Relaxed structures: SrRu2Ge2

In SrRu2Ge2, every Ge atom was replaced by Ga, Sn or Pb. Each began in the structure of SrRu2Ge2, and the atoms and the lattice relaxed within its symmetry.

SrRu2Ge2 (I4/mmm), relaxed in r2SCAN (our DFT code):
{"group": "I4/mmm", "cell": {"a": 4.319, "c": 10.328}, "sites": [["Ge", "4e", 0, 0, 0.3576], ["Ru", "4d", 0, 0.5, 0.25], ["Sr", "2a", 0, 0, 0]]}

SrRu2Ge2 (I4/mmm), relaxed in PBEsol (our DFT code):
{"group": "I4/mmm", "cell": {"a": 4.285, "c": 10.212}, "sites": [["Ge", "4e", 0, 0, 0.3613], ["Ru", "4d", 0, 0.5, 0.25], ["Sr", "2a", 0, 0, 0]]}

SrRu2Ge2 (I4/mmm), relaxed in MS2 (VASP):
{"group": "I4/mmm", "cell": {"a": 4.296, "c": 10.311}, "sites": [["Ge", "4e", 0, 0, 0.3594], ["Ru", "4d", 0, 0.5, 0.25], ["Sr", "2a", 0, 0, 0]]}

SrRu2Ge2 (I4/mmm), relaxed in LDA (SIESTA):
{"group": "I4/mmm", "cell": {"a": 4.25, "c": 10.152}, "sites": [["Ge", "4e", 0, 0, 0.3653], ["Ru", "4d", 0, 0.5, 0.25], ["Sr", "2a", 0, 0, 0]]}

SrRu2Ga2 (I4/mmm), unstable to distortion according to a learned potential, relaxed in PBEsol (our DFT code):
{"group": "I4/mmm", "cell": {"a": 4.15, "c": 10.799}, "sites": [["Ga", "4e", 0, 0, 0.3752], ["Ru", "4d", 0, 0.5, 0.25], ["Sr", "2a", 0, 0, 0]]}

SrRu2Ga2 (I4/mmm), unstable to distortion according to a learned potential, relaxed in TM (VASP):
{"group": "I4/mmm", "cell": {"a": 4.16, "c": 10.836}, "sites": [["Ga", "4e", 0, 0, 0.3766], ["Ru", "4d", 0, 0.5, 0.25], ["Sr", "2a", 0, 0, 0]]}

SrRu2Ga2 (I4/mmm), unstable to distortion according to a learned potential, relaxed in MS2 (VASP):
{"group": "I4/mmm", "cell": {"a": 4.167, "c": 10.868}, "sites": [["Ga", "4e", 0, 0, 0.3722], ["Ru", "4d", 0, 0.5, 0.25], ["Sr", "2a", 0, 0, 0]]}

SrRu2Ga2 (I4/mmm), unstable to distortion according to a learned potential, relaxed in LDA (SIESTA):
{"group": "I4/mmm", "cell": {"a": 4.111, "c": 10.717}, "sites": [["Ga", "4e", 0, 0, 0.3778], ["Ru", "4d", 0, 0.5, 0.25], ["Sr", "2a", 0, 0, 0]]}

SrRu2Sn2 (I4/mmm), relaxed in PBEsol (our DFT code):
{"group": "I4/mmm", "cell": {"a": 4.548, "c": 10.821}, "sites": [["Ru", "4d", 0, 0.5, 0.25], ["Sn", "4e", 0, 0, 0.3629], ["Sr", "2a", 0, 0, 0]]}

SrRu2Sn2 (I4/mmm), relaxed in TM (VASP):
{"group": "I4/mmm", "cell": {"a": 4.553, "c": 10.85}, "sites": [["Ru", "4d", 0, 0.5, 0.25], ["Sn", "4e", 0, 0, 0.3645], ["Sr", "2a", 0, 0, 0]]}

SrRu2Sn2 (I4/mmm), relaxed in MS2 (VASP):
{"group": "I4/mmm", "cell": {"a": 4.56, "c": 10.84}, "sites": [["Ru", "4d", 0, 0.5, 0.25], ["Sn", "4e", 0, 0, 0.3608], ["Sr", "2a", 0, 0, 0]]}

SrRu2Sn2 (I4/mmm), relaxed in LDA (SIESTA):
{"group": "I4/mmm", "cell": {"a": 4.503, "c": 10.815}, "sites": [["Ru", "4d", 0, 0.5, 0.25], ["Sn", "4e", 0, 0, 0.3661], ["Sr", "2a", 0, 0, 0]]}

SrRu2Pb2 (I4/mmm), unstable to distortion according to a learned potential, relaxed in PBEsol (our DFT code):
{"group": "I4/mmm", "cell": {"a": 4.588, "c": 11.292}, "sites": [["Pb", "4e", 0, 0, 0.3656], ["Ru", "4d", 0, 0.5, 0.25], ["Sr", "2a", 0, 0, 0]]}

SrRu2Pb2 (I4/mmm), unstable to distortion according to a learned potential, relaxed in TM (VASP):
{"group": "I4/mmm", "cell": {"a": 4.595, "c": 11.351}, "sites": [["Pb", "4e", 0, 0, 0.3667], ["Ru", "4d", 0, 0.5, 0.25], ["Sr", "2a", 0, 0, 0]]}

SrRu2Pb2 (I4/mmm), unstable to distortion according to a learned potential, relaxed in MS2 (VASP):
{"group": "I4/mmm", "cell": {"a": 4.603, "c": 11.219}, "sites": [["Pb", "4e", 0, 0, 0.3625], ["Ru", "4d", 0, 0.5, 0.25], ["Sr", "2a", 0, 0, 0]]}

SrRu2Pb2 (I4/mmm), unstable to distortion according to a learned potential, relaxed in LDA (SIESTA):
{"group": "I4/mmm", "cell": {"a": 4.506, "c": 11.452}, "sites": [["Pb", "4e", 0, 0, 0.3705], ["Ru", "4d", 0, 0.5, 0.25], ["Sr", "2a", 0, 0, 0]]}

SrRu2Pb2 (I4/mmm), held on the lattice of SrRu2Ge2, relaxed in r2SCAN (our DFT code):
{"group": "I4/mmm", "cell": {"a": 4.32, "c": 10.329}, "sites": [["Pb", "4e", 0, 0, 0.3728], ["Ru", "4d", 0, 0.5, 0.25], ["Sr", "2a", 0, 0, 0]]}

SrRu2Pb2 (I4/mmm), held on the lattice of SrRu2Ge2, relaxed in PBEsol (our DFT code):
{"group": "I4/mmm", "cell": {"a": 4.285, "c": 10.212}, "sites": [["Pb", "4e", 0, 0, 0.3736], ["Ru", "4d", 0, 0.5, 0.25], ["Sr", "2a", 0, 0, 0]]}

SrRu2Pb2 (I4/mmm), held on the lattice of SrRu2Ge2, relaxed in TM (VASP):
{"group": "I4/mmm", "cell": {"a": 4.29, "c": 10.176}, "sites": [["Pb", "4e", 0, 0, 0.3738], ["Ru", "4d", 0, 0.5, 0.25], ["Sr", "2a", 0, 0, 0]]}

SrRu2Pb2 (I4/mmm), held on the lattice of SrRu2Ge2, relaxed in MS2 (VASP):
{"group": "I4/mmm", "cell": {"a": 4.296, "c": 10.313}, "sites": [["Pb", "4e", 0, 0, 0.3721], ["Ru", "4d", 0, 0.5, 0.25], ["Sr", "2a", 0, 0, 0]]}

SrRu2Pb2 (I4/mmm), held on the lattice of SrRu2Ge2, relaxed in LDA (SIESTA):
{"group": "I4/mmm", "cell": {"a": 4.249, "c": 10.155}, "sites": [["Pb", "4e", 0, 0, 0.3748], ["Ru", "4d", 0, 0.5, 0.25], ["Sr", "2a", 0, 0, 0]]}
